Relaxed structures: Ga6N5As

The amount of Sn in Ga6N5As was varied, by putting it in place of one Ga atom (site 2 of 6) in cells of 36 and 12 atoms. In each cell the atoms and the lattice relaxed.

Ga6N5As (P3m1), relaxed in PBEsol (VASP):
{"group": "P3m1", "cell": {"a": 3.271, "c": 16.686}, "sites": [["As", "1a", 0, 0, 0.9515], ["Ga", "1a", 0, 0, 0.1875], ["Ga", "1a", 0, 0, 0.4944], ["Ga", "1a", 0, 0, 0.8011], ["Ga", "1c", "2/3", "1/3", 0.0344], ["Ga", "1c", "2/3", "1/3", 0.3411], ["Ga", "1c", "2/3", "1/3", 0.6477], ["N", "1a", 0, 0, 0.3046], ["N", "1a", 0, 0, 0.6123], ["N", "1c", "2/3", "1/3", 0.1505], ["N", "1c", "2/3", "1/3", 0.4585], ["N", "1c", "2/3", "1/3", 0.7665]]}

Sn substituting for Ga (site 2 of 6) in Ga6N5As (P3m1), 5.56% Sn, relaxed in PBEsol (VASP):
{"group": "P31m", "cell": {"a": 5.679, "c": 16.881}, "sites": [["As", "3c", 0, 0.3135, 0.9465], ["Ga", "1a", 0, 0, 0.0445], ["Ga", "1a", 0, 0, 0.6487], ["Ga", "2b", "1/3", "2/3", 0.0267], ["Ga", "2b", "1/3", "2/3", 0.3461], ["Ga", "2b", "1/3", "2/3", 0.6469], ["Ga", "3c", 0, 0.3326, 0.496], ["Ga", "3c", 0, 0.3366, 0.7996], ["Ga", "3c", 0, 0.3443, 0.186], ["N", "1a", 0, 0, 0.1963], ["N", "1a", 0, 0, 0.4568], ["N", "1a", 0, 0, 0.7654], ["N", "2b", "1/3", "2/3", 0.144], ["N", "2b", "1/3", "2/3", 0.4614], ["N", "2b", "1/3", "2/3", 0.7631], ["N", "3c", 0, 0.3318, 0.612], ["N", "3c", 0, 0.3712, 0.3048], ["Sn", "1a", 0, 0, 0.3272]]}

Sn substituting for Ga (site 2 of 6) in Ga6N5As (P3m1), 16.7% Sn, relaxed in PBEsol (VASP):
12
Lattice="3.2914 0 0 -1.6457 2.8504 0 0 0 17.7393" pbc="T T T"
Ga 1.646 0.95 0.417
N 1.646 0.95 2.319
Ga 0 0 2.98
N 0 0 4.877
Sn 1.646 0.95 5.982
N 1.646 0.95 8.778
Ga 0 0 9.155
N 0 0 11.239
Ga 1.646 0.95 11.637
N 1.646 0.95 13.724
Ga 0 0 14.14
As 0 0 16.753
